Relaxed structures: Ca3Pd7Ag2

One point defect at a time was put into Ca3Pd7Ag2: Ca vacancy (16-fold site); Pd vacancy (6-fold site); Ag vacancy. The perfect cell has 36 atoms. Its lattice was held, and the atoms relaxed.

Ca3Pd7Ag2 (C2/m), relaxed in r2SCAN:
{"group": "C2/m", "cell": {"a": 9.383, "b": 5.417, "c": 9.42, "beta": 109.39}, "sites": [["Ag", "4i", 0.1665, 0.5, 0.9995], ["Ca", "2a", 0, 0, 0], ["Ca", "4i", 0.1398, 0, 0.4194], ["Pd", "2d", 0, 0.5, 0.5], ["Pd", "4i", 0.0864, 0.5, 0.2553], ["Pd", "8j", 0.1655, 0.248, 0.7446]]}

Ca3Pd7Ag2 (started in C2/m), relaxed in PBEsol (doubtful: it relaxed to a cell whose proportions differ from the given one's by over 8%):
{"group": "R-3m", "cell": {"a": 5.367, "c": 26.493}, "sites": [["Ag", "6c", 0, 0, 0.1665], ["Ca", "3b", 0, 0, 0.5], ["Ca", "6c", 0, 0, 0.3599], ["Pd", "3a", 0, 0, 0], ["Pd", "18h", 0.0024, 0.5012, 0.4149]]}

A neutral Ca vacancy (16-fold site) in Ca3Pd7Ag2 (C2/m), 36-atom cell, relaxed in r2SCAN:
35
Lattice="0 9.3828 0 8.1258 4.6914 0 -2.7086 -1.5638 -8.8855" pbc="T T T"
Ca 5.409 3.123 -7.864
Pd 1.329 0.767 -6.687
Pd 1.37 5.467 -6.693
Pd 5.42 7.835 -6.693
Pd -1.338 0.803 -6.591
Pd 2.66 3.133 -6.623
Pd -1.337 5.433 -6.615
Pd 4.037 5.508 -6.615
Pd 0.026 7.822 -6.591
Pd 4.043 10.121 -6.623
Ca -0.003 3.12 -5.146
Ca 2.701 7.82 -5.146
Pd 2.643 1.526 -4.477
Pd 0.076 6.195 -4.464
Pd 5.403 6.351 -4.464
Ca 2.942 4.551 -3.883
Ca 5.412 9.655 -3.883
Ca -0.199 -0.115 -3.749
Pd 1.328 2.344 -2.325
Pd 0.045 4.678 -2.266
Pd 5.388 4.697 -2.278
Pd 1.416 6.992 -2.321
Pd 4.074 7.083 -2.266
Pd 6.763 7.113 -2.321
Pd 2.694 9.361 -2.325
Pd 6.762 11.7 -2.278
Pd 4.047 2.337 -2.22
Ca 2.72 4.69 -0.064
Ca 5.422 9.394 -0.064
Ag 2.611 1.507 -0.02
Ag 0.01 3.055 -0.026
Ag 5.472 3.159 -0.019
Ag 5.495 6.233 -0.031
Ag 0.02 6.334 -0.031
Ag 2.651 7.864 -0.026

A neutral Ca vacancy (16-fold site) in Ca3Pd7Ag2 (C2/m), 36-atom cell, relaxed in PBEsol (doubtful: it relaxed to a cell whose proportions differ from the given one's by over 8%):
35
Lattice="0 9.2962 0 8.0508 4.6481 0 -2.6836 -1.5494 -8.831" pbc="T T T"
Ca 5.359 3.094 -8.014
Pd -1.333 0.784 -6.558
Pd 1.319 0.761 -6.626
Pd 2.655 3.103 -6.58
Pd -1.332 5.398 -6.575
Pd 1.357 5.416 -6.632
Pd 4.009 5.443 -6.575
Pd 0.012 7.749 -6.558
Pd 5.369 7.763 -6.632
Pd 4.015 10.044 -6.58
Ca -0.001 3.093 -5.109
Ca 2.678 7.748 -5.109
Pd 2.627 1.516 -4.441
Pd 0.064 6.151 -4.432
Pd 5.359 6.276 -4.432
Ca 2.897 4.522 -3.849
Ca 5.364 9.544 -3.849
Ca -0.186 -0.108 -3.744
Pd 1.316 2.318 -2.297
Pd 0.038 4.634 -2.26
Pd 5.347 4.653 -2.253
Pd 1.391 6.937 -2.294
Pd 4.033 7.012 -2.26
Pd 6.703 7.033 -2.294
Pd 2.666 9.277 -2.297
Pd 6.703 11.601 -2.253
Pd 4.014 2.317 -2.216
Ag 2.613 1.508 -0.016
Ag 0.008 3.052 -0.02
Ag 5.401 3.118 -0.011
Ca 2.694 4.646 -0.047
Ag 0.018 6.248 -0.024
Ag 5.42 6.188 -0.024
Ag 2.646 7.777 -0.02
Ca 5.37 9.306 -0.047

A neutral Pd vacancy (6-fold site) in Ca3Pd7Ag2 (C2/m), 36-atom cell, relaxed in r2SCAN:
{"group": "C2/m", "cell": {"a": 9.383, "b": 16.252, "c": 9.42, "beta": 109.39}, "sites": [["Ag", "4i", 0.1628, 0, 0.999], ["Ag", "8j", 0.1687, 0.3351, 0.0007], ["Ca", "2b", 0, 0.5, 0], ["Ca", "4g", 0, 0.1691, 0], ["Ca", "4i", 0.1389, 0.5, 0.4184], ["Ca", "8j", 0.1399, 0.1671, 0.4189], ["Pd", "4h", 0, 0.3331, 0.5], ["Pd", "4i", 0.0861, 0, 0.2619], ["Pd", "8j", 0.0866, 0.3345, 0.255], ["Pd", "8j", 0.1621, 0.0826, 0.7391], ["Pd", "8j", 0.1647, 0.2487, 0.7449], ["Pd", "8j", 0.1674, 0.4174, 0.7439]]}

A neutral Pd vacancy (6-fold site) in Ca3Pd7Ag2 (C2/m), 36-atom cell, relaxed in PBEsol (doubtful: it relaxed to a cell whose proportions differ from the given one's by over 8%):
{"group": "C2/m", "cell": {"a": 9.296, "b": 16.102, "c": 9.359, "beta": 109.34}, "sites": [["Ag", "4i", 0.1631, 0, 0.999], ["Ag", "8j", 0.1685, 0.3348, 0.0005], ["Ca", "2b", 0, 0.5, 0], ["Ca", "4g", 0, 0.1687, 0], ["Ca", "4i", 0.1392, 0.5, 0.4192], ["Ca", "8j", 0.1401, 0.1671, 0.4196], ["Pd", "4h", 0, 0.3332, 0.5], ["Pd", "4i", 0.0858, 0, 0.2611], ["Pd", "8j", 0.0865, 0.3344, 0.255], ["Pd", "8j", 0.1624, 0.0826, 0.7397], ["Pd", "8j", 0.1648, 0.2488, 0.7448], ["Pd", "8j", 0.1673, 0.4174, 0.744]]}

A neutral Ag vacancy in Ca3Pd7Ag2 (C2/m), 36-atom cell, relaxed in r2SCAN:
35
Lattice="0 9.3828 0 8.1258 4.6914 0 -2.7086 -1.5638 -8.8855" pbc="T T T"
Ag 2.713 1.583 -8.873
Ca -0.389 2.903 -8.871
Ag 0.019 6.249 -8.873
Ag 0.23 9.238 -8.871
Ag 5.406 9.655 -8.871
Pd -1.354 0.78 -6.741
Pd 4.065 5.475 -6.742
Pd 5.415 7.82 -6.741
Pd 1.329 0.795 -6.576
Pd 2.718 3.146 -6.586
Pd -1.356 5.445 -6.576
Pd 1.375 5.472 -6.586
Pd -0.016 7.821 -6.555
Pd 4.057 10.15 -6.555
Ca 5.413 3.139 -5.193
Ca 2.716 7.81 -5.193
Ca -0.013 3.12 -5.149
Pd 5.437 6.267 -4.516
Pd 2.667 1.597 -4.4
Pd 0.007 6.203 -4.4
Ca 2.711 4.693 -3.716
Ca 0.003 9.368 -3.73
Ca 5.406 9.393 -3.73
Pd 4.065 2.376 -2.27
Pd 5.44 4.681 -2.33
Pd 1.382 7.024 -2.27
Pd 4.065 7.062 -2.33
Pd 2.688 9.365 -2.281
Pd 6.745 11.719 -2.281
Pd 6.786 7.046 -2.232
Pd 1.334 2.355 -2.141
Pd -0.002 4.669 -2.141
Ca 0.007 0.458 -0.021
Ag 5.206 6.134 -0.026
Ca 5.817 9.159 -0.021

A neutral Ag vacancy in Ca3Pd7Ag2 (C2/m), 36-atom cell, relaxed in PBEsol (doubtful: it relaxed to a cell whose proportions differ from the given one's by over 8%):
35
Lattice="0 9.2962 0 8.0508 4.6481 0 -2.6836 -1.5494 -8.831" pbc="T T T"
Ag 2.687 1.566 -8.82
Ca -0.324 2.912 -8.816
Ag 0.016 6.192 -8.82
Ag 0.203 9.167 -8.82
Ag 5.356 9.536 -8.82
Pd -1.342 0.774 -6.692
Pd 4.028 5.424 -6.686
Pd 5.366 7.747 -6.692
Pd 2.689 3.115 -6.552
Pd 1.359 5.42 -6.552
Pd 1.32 0.784 -6.544
Pd -1.345 5.4 -6.544
Pd -0.012 7.749 -6.524
Pd 4.021 10.059 -6.524
Ca -0.014 3.091 -5.108
Ca 5.364 3.111 -5.148
Ca 2.693 7.738 -5.148
Pd 5.388 6.21 -4.479
Pd 2.644 1.579 -4.377
Pd 0.005 6.148 -4.377
Ca 2.685 4.649 -3.706
Ca 0.001 9.287 -3.717
Ca 5.359 9.302 -3.717
Pd 4.028 2.349 -2.256
Pd 5.385 4.638 -2.306
Pd 1.365 6.962 -2.256
Pd 4.026 6.993 -2.306
Pd 2.666 9.279 -2.266
Pd 6.686 11.614 -2.266
Pd 6.723 6.98 -2.214
Pd 1.322 2.333 -2.134
Pd -0.002 4.626 -2.134
Ca 0.006 0.382 -0.014
Ag 5.185 6.092 -0.024
Ca 5.701 9.111 -0.014
